Relaxed structures: GdCuO2

Biaxial strain was applied to GdCuO2 in the (0001) plane. Positive strain is tensile. Indices refer to the conventional cell of the ordered crystal (P63/mmc). The atoms and the rest of the lattice relaxed, so that the only stress is the imposed one.

GdCuO2 (P63/mmc), spin-polarized, relaxed in HSE06:
{"group": "P6_3/mmc", "cell": {"a": 3.613, "c": 11.398}, "sites": [["Cu", "2c", "1/3", "2/3", 0.25], ["Gd", "2a", 0, 0, 0], ["O", "4f", "1/3", "2/3", 0.0907]]}

GdCuO2 (P63/mmc), -1% biaxial strain in the (0001) plane, spin-polarized, relaxed in PBEsol:
{"group": "P6_3/mmc", "cell": {"a": 3.554, "c": 11.328}, "sites": [["Cu", "2c", "1/3", "2/3", 0.25], ["Gd", "2a", 0, 0, 0], ["O", "4f", "1/3", "2/3", 0.0915]]}

GdCuO2 (P63/mmc), -1% biaxial strain in the (0001) plane, spin-polarized, relaxed in r2SCAN:
{"group": "P6_3/mmc", "cell": {"a": 3.576, "c": 11.409}, "sites": [["Cu", "2c", "1/3", "2/3", 0.25], ["Gd", "2a", 0, 0, 0], ["O", "4f", "1/3", "2/3", 0.0918]]}

GdCuO2 (P63/mmc), -1% biaxial strain in the (0001) plane, spin-polarized, relaxed in HSE06:
{"group": "P6_3/mmc", "cell": {"a": 3.577, "c": 11.472}, "sites": [["Cu", "2c", "1/3", "2/3", 0.25], ["Gd", "2a", 0, 0, 0], ["O", "4f", "1/3", "2/3", 0.0917]]}

GdCuO2 (P63/mmc), -2% biaxial strain in the (0001) plane, spin-polarized, relaxed in PBEsol:
{"group": "P6_3/mmc", "cell": {"a": 3.518, "c": 11.409}, "sites": [["Cu", "2c", "1/3", "2/3", 0.25], ["Gd", "2a", 0, 0, 0], ["O", "4f", "1/3", "2/3", 0.0925]]}

GdCuO2 (P63/mmc), -2% biaxial strain in the (0001) plane, spin-polarized, relaxed in r2SCAN:
{"group": "P6_3/mmc", "cell": {"a": 3.54, "c": 11.489}, "sites": [["Cu", "2c", "1/3", "2/3", 0.25], ["Gd", "2a", 0, 0, 0], ["O", "4f", "1/3", "2/3", 0.0928]]}

GdCuO2 (P63/mmc), -2% biaxial strain in the (0001) plane, spin-polarized, relaxed in HSE06:
{"group": "P6_3/mmc", "cell": {"a": 3.541, "c": 11.548}, "sites": [["Cu", "2c", "1/3", "2/3", 0.25], ["Gd", "2a", 0, 0, 0], ["O", "4f", "1/3", "2/3", 0.0926]]}

GdCuO2 (P63/mmc), -3% biaxial strain in the (0001) plane, spin-polarized, relaxed in PBEsol:
{"group": "P6_3/mmc", "cell": {"a": 3.482, "c": 11.491}, "sites": [["Cu", "2c", "1/3", "2/3", 0.25], ["Gd", "2a", 0, 0, 0], ["O", "4f", "1/3", "2/3", 0.0935]]}

GdCuO2 (P63/mmc), -3% biaxial strain in the (0001) plane, spin-polarized, relaxed in r2SCAN:
{"group": "P6_3/mmc", "cell": {"a": 3.504, "c": 11.57}, "sites": [["Cu", "2c", "1/3", "2/3", 0.25], ["Gd", "2a", 0, 0, 0], ["O", "4f", "1/3", "2/3", 0.0938]]}

GdCuO2 (P63/mmc), -3% biaxial strain in the (0001) plane, spin-polarized, relaxed in HSE06:
{"group": "P6_3/mmc", "cell": {"a": 3.505, "c": 11.624}, "sites": [["Cu", "2c", "1/3", "2/3", 0.25], ["Gd", "2a", 0, 0, 0], ["O", "4f", "1/3", "2/3", 0.0935]]}

GdCuO2 (P63/mmc), -3% biaxial strain in the (0001) plane, other dimensions held, spin-polarized, relaxed in PBEsol:
{"group": "P6_3/mmc", "cell": {"a": 3.482, "c": 11.247}, "sites": [["Cu", "2c", "1/3", "2/3", 0.25], ["Gd", "2a", 0, 0, 0], ["O", "4f", "1/3", "2/3", 0.0922]]}

GdCuO2 (P63/mmc), -3% biaxial strain in the (0001) plane, other dimensions held, spin-polarized, relaxed in r2SCAN:
{"group": "P6_3/mmc", "cell": {"a": 3.504, "c": 11.33}, "sites": [["Cu", "2c", "1/3", "2/3", 0.25], ["Gd", "2a", 0, 0, 0], ["O", "4f", "1/3", "2/3", 0.0925]]}

GdCuO2 (P63/mmc), -3% biaxial strain in the (0001) plane, other dimensions held, spin-polarized, relaxed in HSE06:
{"group": "P6_3/mmc", "cell": {"a": 3.505, "c": 11.398}, "sites": [["Cu", "2c", "1/3", "2/3", 0.25], ["Gd", "2a", 0, 0, 0], ["O", "4f", "1/3", "2/3", 0.0924]]}
